Relaxed structures: LuTaO4

The crystal structure of LuTaO4 at 5 GPa was changed from P-4m2 to C2/c or P2/c. The composition was held, and the atoms and the lattice relaxed at 5 GPa within each structure's symmetry.

LuTaO4 (P-4m2), at 5 GPa, relaxed in r2SCAN (VASP):
{"group": "P-4m2", "cell": {"a": 3.529, "c": 5.262}, "sites": [["Lu", "1a", 0, 0, 0], ["O", "2g", 0, 0.5, 0.3171], ["O", "2g", 0, 0.5, 0.7704], ["Ta", "1c", 0.5, 0.5, 0.5]]}

LuTaO4 (C2/c), at 5 GPa, relaxed in r2SCAN (VASP):
{"group": "C2/c", "cell": {"a": 6.887, "b": 10.714, "c": 5.007, "beta": 131.14}, "sites": [["Lu", "4e", 0, 0.369, 0.25], ["O", "8f", 0.1632, 0.2137, 0.6636], ["O", "8f", 0.246, 0.0306, 0.2187], ["Ta", "4e", 0, 0.1041, 0.75]]}

LuTaO4 (C2/c), at 5 GPa, relaxed in PBE (VASP):
{"group": "C2/c", "cell": {"a": 6.921, "b": 10.823, "c": 5.035, "beta": 130.97}, "sites": [["Lu", "4e", 0, 0.3685, 0.25], ["O", "8f", 0.1614, 0.2127, 0.6614], ["O", "8f", 0.2464, 0.0309, 0.2193], ["Ta", "4e", 0, 0.1029, 0.75]]}

LuTaO4 (P2/c), at 5 GPa, relaxed in r2SCAN (VASP):
{"group": "P2/c", "cell": {"a": 5.036, "b": 5.318, "c": 5.218, "beta": 96.03}, "sites": [["Lu", "2e", 0, 0.2365, 0.25], ["O", "4g", 0.2499, 0.0721, 0.5907], ["O", "4g", 0.2624, 0.4408, 0.9874], ["Ta", "2f", 0.5, 0.297, 0.75]]}
